Relaxed structures: Cd2SSe

Films of Cd2SSe with (11-20) faces were cut to different thicknesses. Each has the bulk's composition, and bare surfaces. Indices refer to the conventional cell of the ordered crystal (R-3m). On the cubic axes of the simpler crystal in which S and Se aren't told apart, (11-20) is of the type {110}. The in-plane lattice was held at the bulk's, and all atoms relaxed.

The (11-20) surface of Cd2SSe (R-3m), 4.0 Å film, relaxed in PBE (GPAW):
8
Lattice="6.8754 -0.001 0 -2.2839 6.4739 0 0 0 14.988" pbc="T T F"
Se 3.438 -0.001 6.234
S -1.142 3.237 6.462
Cd 1.116 1.67 7.031
Cd 3.475 4.803 7.031
Cd 4.617 1.566 7.957
Cd -0.026 4.907 7.957
S 0 0 8.526
Se 2.296 3.236 8.754

The (11-20) surface of Cd2SSe (R-3m), 6.0 Å film, relaxed in PBE (GPAW):
12
Lattice="6.8754 -0.001 0 -2.2839 6.4739 0 0 0 16.976" pbc="T T F"
Se 3.438 -0.001 6.474
Cd 1.046 1.634 6.637
S -1.142 3.237 6.593
Cd 3.546 4.839 6.637
S 0 0 8.488
Cd 4.62 1.608 8.488
Se 2.296 3.236 8.488
Cd -0.028 4.865 8.488
Cd 1.046 1.634 10.339
Cd 3.546 4.839 10.339
S -1.142 3.237 10.383
Se 3.438 -0.001 10.502

The (11-20) surface of Cd2SSe (R-3m), 8.0 Å film, relaxed in PBE (GPAW):
16
Lattice="6.8754 -0.001 0 -2.2839 6.4739 0 0 0 18.964" pbc="T T F"
Se 3.438 -0.001 6.241
S -1.142 3.237 6.506
Cd 1.092 1.639 6.821
Cd 3.499 4.834 6.821
Cd 4.607 1.563 8.089
Cd -0.015 4.91 8.089
S 0 0 8.435
Se 2.296 3.236 8.596
Se 3.438 -0.001 10.368
S -1.142 3.237 10.529
Cd 1.126 1.673 10.875
Cd 3.465 4.8 10.875
Cd 4.641 1.597 12.143
Cd -0.05 4.876 12.143
S 0 0 12.458
Se 2.296 3.236 12.723
